Ir3AlCu2 (P4mm)

Ir3AlCu2 was built from Co3NiCu2 (P4mm; itself made from Co by substitution) by replacing Co by Ir, then replacing Ni by Al.

r2SCAN: meta-GGA DFT (VASP), gave the structure
PBEsol: plane-wave DFT (VASP), relaxed for itself
BEEF-vdW: plane-wave DFT (VASP), relaxed for itself

Computing times, on virtual CPUs of a shared Intel Xeon server
Method | k-points | One run
r2SCAN (VASP) | 14×14×4 | not given
r2SCAN (GPAW) | 14×14×4 | 2 min on 8 CPUs
PBEsol (VASP) | 14×14×4 | not given
BEEF-vdW (VASP) | 14×14×4 | not given
One run is the wall time to compute the 6-atom cell from scratch, at fixed geometry with those k-points, plus any analysis of its bands, orbitals and charges, which differs between methods.

BEEF-vdW is a GGA with nonlocal correlation for dispersion forces, fitted with surface chemistry in mind. The density of states is a broadened average over interpolated bands, and can be 20% or more from the value at the Fermi level itself.

The crystal is tetragonal (P4mm). Its primitive cell in fractional coordinates:
a, b, c = 2.761, 2.761, 10.434 Å; α, β, γ = 90°, 90°, 90°
Ir 0 0 0.0052
Ir 0.5 0.5 0.4891
Ir 0 0 0.6673
Al 0.5 0.5 0.8435
Cu 0.5 0.5 0.1742
Cu 0 0 0.3206

Method | Formation energy (eV/atom) | Volume per atom (Å³) | Density of states at E_F (states/eV per atom)
r2SCAN | −0.211 | 13.25 | 0.74
PBEsol | −0.168 | 13.12 | 0.76
BEEF-vdW | −0.185 | 13.75 | 0.82

It has no band gap in r2SCAN, and the states at the Fermi level are mainly Ir d. The machine-learned potential SevenNet-l3i5 has no result, as it relaxes the crystal to another structure.